Relaxed structures: MgO2

In MgO2, a fraction x of the O atoms was replaced by S. Every composition used one cell of 12 atoms with 8 of these sites, and the atoms and the lattice relaxed.

MgO2 (Pa-3), relaxed in BLYP (VASP):
{"group": "Pa-3", "cell": {"a": 4.922}, "sites": [["Mg", "4a", 0, 0, 0], ["O", "8c", 0.0899, 0.5899, 0.9101]]}

Mg4S3O5 (R3), relaxed in PBEsol (our DFT code):
{"group": "R3", "cell": {"a": 7.484, "c": 9.325}, "sites": [["Mg", "3a", 0, 0, 0.4595], ["Mg", "9b", 0.1309, 0.3411, 0.8391], ["O", "3a", 0, 0, 0.094], ["O", "3a", 0, 0, 0.9317], ["O", "9b", 0.0423, 0.2704, 0.3631], ["S", "9b", 0.1013, 0.7069, 0.3028]]}

Mg4S3O5 (R3), relaxed in BLYP (VASP):
{"group": "R3", "cell": {"a": 7.66, "c": 9.47}, "sites": [["Mg", "3a", 0, 0, 0.462], ["Mg", "9b", 0.1356, 0.3475, 0.8373], ["O", "3a", 0, 0, 0.0965], ["O", "3a", 0, 0, 0.9301], ["O", "9b", 0.0411, 0.2691, 0.3636], ["S", "9b", 0.1015, 0.7094, 0.3029]]}

Mg4S3O5 (R3), relaxed in r2SCAN+D3(BJ)-ATM (our DFT code):
{"group": "R3", "cell": {"a": 7.482, "c": 9.298}, "sites": [["Mg", "3a", 0, 0, 0.4604], ["Mg", "9b", 0.1322, 0.3419, 0.8387], ["O", "3a", 0, 0, 0.0944], ["O", "3a", 0, 0, 0.9304], ["O", "9b", 0.0414, 0.2698, 0.3634], ["S", "9b", 0.102, 0.7087, 0.3029]]}

Mg4S5O3 (R3), relaxed in PBEsol (our DFT code):
{"group": "R3", "cell": {"a": 7.967, "c": 9.655}, "sites": [["Mg", "3a", 0, 0, 0.0344], ["Mg", "9b", 0.0039, 0.5597, 0.9906], ["O", "9b", 0.1167, 0.7205, 0.8006], ["S", "3a", 0, 0, 0.3902], ["S", "3a", 0, 0, 0.6042], ["S", "9b", 0.0443, 0.2801, 0.8658]]}

Mg4S5O3 (R3), relaxed in BLYP (VASP):
{"group": "R3", "cell": {"a": 8.144, "c": 9.931}, "sites": [["Mg", "3a", 0, 0, 0.0336], ["Mg", "9b", 0.0049, 0.5579, 0.9901], ["O", "9b", 0.1124, 0.7154, 0.8011], ["S", "3a", 0, 0, 0.392], ["S", "3a", 0, 0, 0.6028], ["S", "9b", 0.0493, 0.2802, 0.8659]]}

Mg4S5O3 (R3), relaxed in r2SCAN+D3(BJ)-ATM (our DFT code):
{"group": "R3", "cell": {"a": 7.963, "c": 9.685}, "sites": [["Mg", "3a", 0, 0, 0.034], ["Mg", "9b", 0.0039, 0.5577, 0.9908], ["O", "9b", 0.1147, 0.7185, 0.8007], ["S", "3a", 0, 0, 0.3908], ["S", "3a", 0, 0, 0.6028], ["S", "9b", 0.0466, 0.2802, 0.8659]]}

Mg2S3O (P21), relaxed in PBEsol (our DFT code):
{"group": "P2_1", "cell": {"a": 5.818, "b": 5.707, "c": 5.828, "beta": 91.06}, "sites": [["Mg", "2a", 0.0032, 0.0367, 0.6897], ["Mg", "2a", 0.4364, 0.4741, 0.7451], ["O", "2a", 0.0821, 0.409, 0.6589], ["S", "2a", 0.0852, 0.0974, 0.1747], ["S", "2a", 0.3844, 0.5898, 0.151], ["S", "2a", 0.3986, 0.893, 0.6359]]}

Mg2S3O (P21), relaxed in BLYP (VASP):
{"group": "P2_1", "cell": {"a": 5.968, "b": 5.833, "c": 6.013, "beta": 90.01}, "sites": [["Mg", "2a", 0.0003, 0.4683, 0.3181], ["Mg", "2a", 0.4314, 0.0233, 0.2565], ["O", "2a", 0.0879, 0.0939, 0.3471], ["S", "2a", 0.0801, 0.4051, 0.8214], ["S", "2a", 0.3883, 0.9061, 0.8468], ["S", "2a", 0.4007, 0.6034, 0.3617]]}

Mg2S3O (P21), relaxed in r2SCAN+D3(BJ)-ATM (our DFT code):
{"group": "P2_1", "cell": {"a": 5.818, "b": 5.728, "c": 5.825, "beta": 90.36}, "sites": [["Mg", "2a", 0.0017, 0.0349, 0.6913], ["Mg", "2a", 0.4359, 0.4761, 0.7447], ["O", "2a", 0.0841, 0.4081, 0.6577], ["S", "2a", 0.0854, 0.0945, 0.1746], ["S", "2a", 0.3892, 0.5923, 0.1524], ["S", "2a", 0.3986, 0.8941, 0.6377]]}

MgS2 (Pa-3), relaxed in r2SCAN (our DFT code):
{"group": "Pa-3", "cell": {"a": 6.108}, "sites": [["Mg", "4a", 0, 0, 0], ["S", "8c", 0.0989, 0.5989, 0.9011]]}

MgS2 (Pa-3), relaxed in BLYP (VASP):
{"group": "Pa-3", "cell": {"a": 6.229}, "sites": [["Mg", "4a", 0, 0, 0], ["S", "8c", 0.0987, 0.5987, 0.9013]]}

MgS2 (Pa-3), relaxed in r2SCAN+D3(BJ)-ATM (our DFT code):
{"group": "Pa-3", "cell": {"a": 6.077}, "sites": [["Mg", "4a", 0, 0, 0], ["S", "8c", 0.0992, 0.5992, 0.9008]]}
